Crystal record: ZrZnAg (P4/nmm)

This crystal was built from ZrPdAg (P4/nmm) by replacing Pd by Zn.

How was it computed?
Our DFT code relaxed the cell in r2SCAN, with our DFT code's soft PAW datasets, plane waves to 500 eV, Gaussian smearing of 0.1 eV. A copy was also relaxed with the hybrid HSE06 (our DFT code).

Computing times, on virtual CPUs of a shared AMD EPYC server
Method | k-points | One run
r2SCAN (our DFT code) | 10×10×4 | 45 s on 1 CPU
r2SCAN+SOC (our DFT code) | 10×10×4 | 94 s on 1 CPU
SCAN+rVV10 (VASP) | 10×10×4 | not given
HSE06 (our DFT code) | 8×8×3 | 51 s on 2 CPUs
One run is the wall time to compute the 6-atom cell from scratch, at fixed geometry with those k-points, plus any analysis of its bands, orbitals and charges, which differs between methods.

The cell's proportions changed by 31% as it relaxed. The plasma energy is the unscreened one, from the bands' slopes on the Fermi surface, which was sampled on a fine grid of its own, and not on the k-mesh. It is not the plasmon's energy, which is shifted by transitions between bands. Among metals that have been measured, Drude fits to optical data mostly come within 10% of such values for simple and noble metals. They are up to about 40% lower for transition metals and their compounds, and lower still for strongly correlated ones. The mean over directions is a root mean square. The resistivity is only the part that phonons cause in a perfect, ordered crystal, by the Boltzmann equation with harmonic phonons and no thermal expansion. In tests, half of 74 compounds measured 1.1 to 2 times r2SCAN's value, or 1.2 to 2.1 times PBEsol's, in part from their defects. A quarter measured more, carbides often several times as much, and a few about a third less than was computed. The mean over directions is the inverse of the mean conductivity, and is near a polycrystal's value. HSE06 tends to make a metal's bands too wide and its moments too large, so a GGA is often nearer to measurement.

Where are the atoms?
The crystal is tetragonal (P4/nmm). Its primitive cell in POSCAR format:
ZrZnAg
1.0
3.1353 0 0
0 3.1353 0
0 0 11.0733
Zr Zn Ag
2 2 2
Direct
0.5 0 0.1044
0 0.5 0.8956
0.5 0 0.7204
0 0.5 0.2796
0.5 0 0.4166
0 0.5 0.5834

What is known of its stability?
At 0 K, r2SCAN finds no imaginary vibration in a supercell of 192 atoms.

What does the calculation predict?
Method | Formation energy (eV/atom) | Volume per atom (Å³) | Resistivity from phonons at 300 K (mean over directions), in μΩ cm | Drude plasma energy (mean over directions), in eV
r2SCAN | −0.116 | 18.14 | 34.6 | 4.59
HSE06 | −0.120 | 18.50 | n/a | n/a

It has no band gap in r2SCAN. It has none in HSE06 either. TM in the program VASP has no result, as its relaxation didn't settle in 14 steps.